Relaxed structures: Zr2Ti3VC6

In Zr2Ti3VC6, one Ti atom in 12 (site 2 of 2) was replaced by Nb or Ta. All runs used one cell of 48 atoms, in which the atoms and the lattice relaxed.

Nb substituting for Ti (site 2 of 2) in Zr2Ti3VC6 (P4/mmm), 1 in 12, relaxed in r2SCAN:
{"group": "I4/mmm", "cell": {"a": 6.325, "c": 26.529}, "sites": [["C", "4d", 0, 0.5, 0.25], ["C", "4e", 0, 0, 0.0856], ["C", "4e", 0, 0, 0.25], ["C", "4e", 0, 0, 0.4143], ["C", "8g", 0, 0.5, 0.0856], ["C", "8h", 0.2489, 0.2489, 0.5], ["C", "16m", 0.25, 0.25, 0.1735], ["Nb", "2a", 0, 0, 0], ["Ti", "2b", 0, 0, 0.5], ["Ti", "4c", 0, 0.5, 0], ["Ti", "4e", 0, 0, 0.1722], ["Ti", "4e", 0, 0, 0.3278], ["Ti", "8g", 0, 0.5, 0.1722], ["V", "8f", 0.25, 0.25, 0.25], ["Zr", "16m", 0.2494, 0.2494, 0.4134]]}

Nb substituting for Ti (site 2 of 2) in Zr2Ti3VC6 (P4/mmm), 1 in 12, relaxed in PBEsol:
{"group": "I4/mmm", "cell": {"a": 6.27, "c": 26.325}, "sites": [["C", "4d", 0, 0.5, 0.25], ["C", "4e", 0, 0, 0.0858], ["C", "4e", 0, 0, 0.25], ["C", "4e", 0, 0, 0.4143], ["C", "8g", 0, 0.5, 0.0855], ["C", "8h", 0.2486, 0.2486, 0.5], ["C", "16m", 0.25, 0.25, 0.1732], ["Nb", "2a", 0, 0, 0], ["Ti", "2b", 0, 0, 0.5], ["Ti", "4c", 0, 0.5, 0], ["Ti", "4e", 0, 0, 0.1717], ["Ti", "4e", 0, 0, 0.3282], ["Ti", "8g", 0, 0.5, 0.1718], ["V", "8f", 0.25, 0.25, 0.25], ["Zr", "16m", 0.2495, 0.2495, 0.4136]]}

Ta substituting for Ti (site 2 of 2) in Zr2Ti3VC6 (P4/mmm), 1 in 12, relaxed in r2SCAN:
{"group": "I4/mmm", "cell": {"a": 6.323, "c": 26.528}, "sites": [["C", "4d", 0, 0.5, 0.25], ["C", "4e", 0, 0, 0.085], ["C", "4e", 0, 0, 0.25], ["C", "4e", 0, 0, 0.4145], ["C", "8g", 0, 0.5, 0.0856], ["C", "8h", 0.2499, 0.2499, 0.5], ["C", "16m", 0.2499, 0.2499, 0.1734], ["Ta", "2a", 0, 0, 0], ["Ti", "2b", 0, 0, 0.5], ["Ti", "4c", 0, 0.5, 0], ["Ti", "4e", 0, 0, 0.1722], ["Ti", "4e", 0, 0, 0.3277], ["Ti", "8g", 0, 0.5, 0.1722], ["V", "8f", 0.25, 0.25, 0.25], ["Zr", "16m", 0.2494, 0.2494, 0.4134]]}

Ta substituting for Ti (site 2 of 2) in Zr2Ti3VC6 (P4/mmm), 1 in 12, relaxed in PBEsol:
{"group": "I4/mmm", "cell": {"a": 6.27, "c": 26.324}, "sites": [["C", "4d", 0, 0.5, 0.25], ["C", "4e", 0, 0, 0.0853], ["C", "4e", 0, 0, 0.25], ["C", "4e", 0, 0, 0.4145], ["C", "8g", 0, 0.5, 0.0856], ["C", "8h", 0.2493, 0.2493, 0.5], ["C", "16m", 0.2499, 0.2499, 0.1732], ["Ta", "2a", 0, 0, 0], ["Ti", "2b", 0, 0, 0.5], ["Ti", "4c", 0, 0.5, 0], ["Ti", "4e", 0, 0, 0.1717], ["Ti", "4e", 0, 0, 0.3282], ["Ti", "8g", 0, 0.5, 0.1718], ["V", "8f", 0.25, 0.25, 0.25], ["Zr", "16m", 0.2494, 0.2494, 0.4136]]}
